Relaxed structures: WP2

In WP2, one W atom in 12 was replaced by Cd, Sn or Sb. All runs used one cell of 36 atoms, in which the atoms and the lattice relaxed.

Cd substituting for W in WP2 (C2/m), 1 in 12, relaxed in r2SCAN:
36
Lattice="-0.6024 4.8382 -6.5299 -0.6024 -4.8382 -6.5299 -8.568 0 -0.0126" pbc="T T T"
P -6.593 0 -12.469
Cd -9.03 0 -11.651
P -8.38 -1.782 -9.895
P -4.188 0 -9.94
P -8.38 1.782 -9.895
P -6.238 -1.634 -9.623
P -2.074 0 -9.583
P -6.238 1.634 -9.623
W -5.453 -3.234 -7.88
W -1.218 -1.594 -7.904
W -5.528 0 -7.879
W -1.218 1.594 -7.904
W -5.453 3.234 -7.88
P -7.951 -3.128 -7.27
P -7.951 3.128 -7.27
P -3.685 -1.618 -7.175
P -7.978 0 -7.219
P -3.685 1.618 -7.175
P -1.865 -3.105 -6.001
P -1.865 3.105 -6.001
P -6.099 -1.593 -5.876
P -1.84 0 -5.883
P -6.099 1.593 -5.876
W -4.288 -3.188 -5.194
W -8.584 -1.545 -5.211
W -4.299 0 -5.183
W -8.584 1.545 -5.211
W -4.288 3.188 -5.194
P -3.526 -1.603 -3.431
P -7.811 0 -3.403
P -3.526 1.603 -3.431
P -1.348 -1.589 -3.093
P -5.619 0 -3.09
P -1.348 1.589 -3.093
W -0.607 0 -1.266
P -3.076 0 -0.627

Cd substituting for W in WP2 (C2/m), 1 in 12, relaxed in PBEsol:
36
Lattice="-0.6006 4.7681 -6.5076 -0.6006 -4.7681 -6.5076 -8.5417 0 -0.0126" pbc="T T T"
P -6.593 0 -12.421
Cd -9.013 0 -11.632
P -8.36 -1.755 -9.856
P -4.175 0 -9.9
P -8.36 1.755 -9.856
P -6.214 -1.608 -9.596
P -2.049 0 -9.559
P -6.214 1.608 -9.596
W -1.213 -1.575 -7.873
W -5.51 0 -7.851
W -1.213 1.575 -7.873
W -5.438 -3.188 -7.849
W -5.438 3.188 -7.849
P -7.907 -3.086 -7.264
P -7.907 3.086 -7.264
P -3.66 -1.591 -7.163
P -7.937 0 -7.203
P -3.66 1.591 -7.163
P -1.871 -3.063 -5.96
P -1.871 3.063 -5.96
P -1.853 0 -5.852
P -6.098 -1.575 -5.844
P -6.098 1.575 -5.844
W -4.272 -3.145 -5.175
W -8.56 -1.525 -5.195
W -4.289 0 -5.168
W -8.56 1.525 -5.195
W -4.272 3.145 -5.175
P -3.52 -1.579 -3.414
P -7.793 0 -3.385
P -3.52 1.579 -3.414
P -1.342 -1.563 -3.087
P -5.601 0 -3.086
P -1.342 1.563 -3.087
W -0.603 0 -1.262
P -3.049 0 -0.632

Sn substituting for W in WP2 (C2/m), 1 in 12, relaxed in r2SCAN:
36
Lattice="-0.6074 4.9074 -6.473 -0.6074 -4.9074 -6.473 -8.5759 0 -0.0187" pbc="T T T"
P -6.563 0 -12.378
Sn -9.015 0 -11.507
P -8.385 -1.829 -9.852
P -4.229 0 -9.903
P -8.385 1.829 -9.852
P -6.25 -1.676 -9.551
P -6.25 1.676 -9.551
P -2.136 0 -9.495
W -5.473 -3.25 -7.812
W -1.226 -1.6 -7.845
W -5.55 0 -7.838
W -1.226 1.6 -7.845
W -5.473 3.25 -7.812
P -7.959 -3.135 -7.211
P -7.993 0 -7.174
P -7.959 3.135 -7.211
P -3.702 -1.625 -7.126
P -3.702 1.625 -7.126
P -1.867 -3.111 -5.925
P -1.867 3.111 -5.925
P -6.113 -1.591 -5.836
P -1.858 0 -5.849
P -6.113 1.591 -5.836
W -4.299 -3.181 -5.168
W -8.599 -1.515 -5.166
W -4.305 0 -5.154
W -8.599 1.515 -5.166
W -4.299 3.181 -5.168
P -3.519 -1.616 -3.4
P -7.811 0 -3.363
P -3.519 1.616 -3.4
P -1.353 -1.584 -3.041
P -5.624 0 -3.049
P -1.353 1.584 -3.041
W -0.586 0 -1.205
P -3.077 0 -0.581

Sn substituting for W in WP2 (C2/m), 1 in 12, relaxed in PBEsol:
36
Lattice="-0.6059 4.8137 -6.4721 -0.6059 -4.8137 -6.4721 -8.5573 0 -0.0184" pbc="T T T"
P -6.571 0 -12.368
Sn -9.016 0 -11.522
P -4.223 0 -9.877
P -8.367 -1.81 -9.824
P -8.367 1.81 -9.824
P -6.225 -1.637 -9.553
P -6.225 1.637 -9.553
P -2.118 0 -9.489
W -5.455 -3.204 -7.811
W -1.221 -1.583 -7.838
W -5.542 0 -7.828
W -1.221 1.583 -7.838
W -5.455 3.204 -7.811
P -7.919 -3.086 -7.238
P -7.961 0 -7.177
P -7.919 3.086 -7.238
P -3.68 -1.598 -7.135
P -3.68 1.598 -7.135
P -1.884 -3.059 -5.908
P -1.884 3.059 -5.908
P -6.115 -1.575 -5.82
P -1.87 0 -5.831
P -6.115 1.575 -5.82
W -4.288 -3.145 -5.163
W -8.583 -1.502 -5.169
W -4.299 0 -5.157
W -8.583 1.502 -5.169
W -4.288 3.145 -5.163
P -3.52 -1.585 -3.399
P -7.805 0 -3.362
P -3.52 1.585 -3.399
P -1.346 -1.551 -3.051
P -5.61 0 -3.068
P -1.346 1.551 -3.051
W -0.579 0 -1.215
P -3.046 0 -0.612

Sb substituting for W in WP2 (C2/m), 1 in 12, relaxed in r2SCAN:
36
Lattice="-0.6109 5.0021 -6.3963 -0.6109 -5.0021 -6.3963 -8.5844 0 -0.0223" pbc="T T T"
P -6.497 0 -12.222
Sb -8.927 0 -11.34
P -4.275 0 -9.888
P -8.405 -1.879 -9.782
P -8.405 1.879 -9.782
P -6.263 -1.724 -9.455
P -6.263 1.724 -9.455
P -2.19 0 -9.402
W -1.251 -1.588 -7.776
W -5.577 0 -7.767
W -1.251 1.588 -7.776
W -5.5 -3.258 -7.703
W -5.5 3.258 -7.703
P -7.99 -3.152 -7.12
P -3.713 -1.618 -7.066
P -8.023 0 -7.123
P -3.713 1.618 -7.066
P -7.99 3.152 -7.12
P -1.854 -3.125 -5.854
P -1.854 3.125 -5.854
P -6.133 -1.59 -5.78
P -1.875 0 -5.784
P -6.133 1.59 -5.78
W -4.295 -3.157 -5.132
W -8.615 -1.5 -5.106
W -4.313 0 -5.1
W -8.615 1.5 -5.106
W -4.295 3.157 -5.132
P -3.516 -1.637 -3.347
P -7.801 0 -3.298
P -3.516 1.637 -3.347
P -1.358 -1.591 -2.96
P -5.615 0 -2.956
P -1.358 1.591 -2.96
W -0.551 0 -1.114
P -3.079 0 -0.511

Sb substituting for W in WP2 (C2/m), 1 in 12, relaxed in PBEsol:
36
Lattice="-0.6116 4.8288 -6.4604 -0.6116 -4.8288 -6.4604 -8.5768 0 -0.0242" pbc="T T T"
P -6.57 0 -12.352
Sb -8.992 0 -11.439
P -4.256 0 -9.88
P -8.386 -1.845 -9.811
P -8.386 1.845 -9.811
P -6.241 -1.648 -9.543
P -6.241 1.648 -9.543
P -2.164 0 -9.449
W -5.476 -3.209 -7.802
W -1.237 -1.587 -7.83
W -5.568 0 -7.823
W -1.237 1.587 -7.83
W -5.476 3.209 -7.802
P -7.942 -3.102 -7.229
P -7.994 0 -7.183
P -7.942 3.102 -7.229
P -3.697 -1.601 -7.127
P -3.697 1.601 -7.127
P -1.889 -3.072 -5.9
P -1.889 3.072 -5.9
P -6.137 -1.576 -5.817
P -1.883 0 -5.825
P -6.137 1.576 -5.817
W -4.301 -3.133 -5.165
W -8.608 -1.497 -5.169
W -4.317 0 -5.157
W -8.608 1.497 -5.169
W -4.301 3.133 -5.165
P -3.528 -1.587 -3.397
P -7.818 0 -3.366
P -3.528 1.587 -3.397
P -5.622 0 -3.065
P -1.353 -1.544 -3.043
P -1.353 1.544 -3.043
W -0.575 0 -1.206
P -3.052 0 -0.604
